Computed properties of Ga2AlB3N6 (P-6)

The starting structure is that of BN (P6_3/mmc), with 1/6 of the B replaced by Al and 1/3 of the B replaced by Ga in one ordered arrangement.

Method
VASP relaxed the cell in PBE+D3(BJ), with PBE PAW potentials (B, N, Al, Ga_d), a 520 eV cutoff, Gaussian smearing of 0.02 eV. That geometry also served for the hybrid HSEsol (VASP). A copy was also relaxed with the machine-learned potential PET-OMAD-S+D3(BJ).

Computing times, on virtual CPUs of a shared server
Method | k-points | One run
PBE+D3(BJ) (VASP) | 6×6×4 | 99 s on 1 CPU
r2SCAN+rVV10 (VASP) | 6×6×4 | 6.7 min on 1 CPU
HSEsol (VASP) | 3×3×2 | 3.6 min on 2 CPUs
PET-OMAD-S+D3(BJ) | n/a | under 1 s on 1 CPU
One run is the wall time to compute the 12-atom cell from scratch, at fixed geometry with those k-points, plus any analysis of its bands, orbitals and charges, which differs between methods.

A machine-learned potential finds that this structure, once disturbed, distorts and gains at least 133 meV per atom.

Properties
Property | PBE+D3(BJ) | HSEsol | PET-OMAD-S+D3(BJ)
Band gap (eV) | 2.63 | 3.79 | n/a
Formation energy (eV/atom) | −0.678 | n/a | −0.724
Volume per atom (Å³) | 11.86 | n/a | 11.76
Harmonic-mean electron mass (m_e) | 0.469 | n/a | n/a

In PBE+D3(BJ) the gap is direct; the valence edge is mainly N p; the conduction edge is mainly B p.

Stability
At 0 K, PET-OMAD-S+D3(BJ) finds it unstable, with imaginary vibration at the zone centre (down to 195i cm⁻¹).

Structure
The crystal is hexagonal (P-6). Its primitive cell in POSCAR format:
Ga2AlB3N6
1.0
4.9156 0 0
-2.4578 4.2571 0
0 0 6.8005
B N Al Ga
3 6 1 2
Direct
0.6667 0.3333 0.5
0.3333 0.6667 0
0.3333 0.6667 0.5
0.612 0.6117 0.5
0.6258 0.9506 0
0.3883 0.0003 0.5
0.3248 0.3742 0
0.9997 0.388 0.5
0.0494 0.6752 0
0 0 0
0 0 0.5
0.6667 0.3333 0

Al has 3 N at 1.73 Å; Ga has 3 N at 1.79 to 1.91 Å; B has 3 N at 1.42 to 1.52 Å.